Orthorhombic Cu2ZnSnSe2S2 from first principles

Cu2ZnSnSe2S2 was modelled from Cu2ZnSnS4 (Pmn21) by replacing 50% of the S by Se in an ordered pattern.

Method
Our DFT code relaxed the cell in r2SCAN, with our DFT code's soft PAW datasets, plane waves to 500 eV, Gaussian smearing of 0.02 eV. That geometry also served for the hybrid HSE06 (VASP). A copy was also relaxed with PBEsol (our DFT code).

Computing times, on virtual CPUs of a shared AMD EPYC server
Method | k-points | One run
r2SCAN (our DFT code) | 3×4×4 | 2 min on 1 CPU
PBEsol (our DFT code) | 3×4×4 | 57 s on 1 CPU
LAK (VASP) | 3×4×4 | not given
mTASK (VASP) | 3×4×4 | not given
HSE06 (VASP) | 2×2×2 | not given
r2SCAN0 (our DFT code) | 2×3×3 | 2.3 min on 2 CPUs
One run is the wall time to compute the 16-atom cell from scratch, at fixed geometry with those k-points, plus any analysis of its bands, orbitals and charges, which differs between methods. Semilocal runs correct the energies, forces and stresses of r2SCAN0 (our DFT code) for a coarse k-mesh, and a single run's time leaves them out.

The formation energy's elemental references include the S8 molecule.

Structure
The crystal is orthorhombic (Pmn21). Its primitive cell in fractional coordinates:
a, b, c = 7.765, 6.802, 6.485 Å; α, β, γ = 90°, 90°, 90°
Se 0 0.6884 0.1353
Se 0.5 0.3116 0.6353
Se 0 0.3272 0.6149
Se 0.5 0.6728 0.1149
S 0.2448 0.8467 0.6366
S 0.2552 0.1533 0.1366
S 0.7552 0.8467 0.6366
S 0.7448 0.1533 0.1366
Cu 0.251 0.8487 0.987
Cu 0.249 0.1513 0.487
Cu 0.749 0.8487 0.987
Cu 0.751 0.1513 0.487
Zn 0 0.6753 0.5158
Zn 0.5 0.3247 0.0158
Sn 0 0.3324 0.0103
Sn 0.5 0.6676 0.5103

Properties
Method | Band gap (eV) | Formation energy (eV/atom) | Volume per atom (Å³) | Bulk modulus (GPa)
r2SCAN | 0.14 | −0.516 | 21.41 | n/a
HSE06 | 0.89 | n/a | n/a | n/a
PBEsol | 0.00 | −0.414 | 20.97 | 72

The r2SCAN gap is so narrow that the bands may be crossed or inverted. r2SCAN0 typically makes a semiconductor's gap 0.7 eV too wide. The hybrid r2SCAN0 in our DFT code disagrees on the band gap, giving 1.92 eV.

Stability
At 0 K, r2SCAN finds no imaginary vibration at the zone centre. Its r2SCAN energy of mixing from Cu2ZnSnS4 and Cu2ZnSnSe4 in the Pmn21 structure is +8 meV/atom.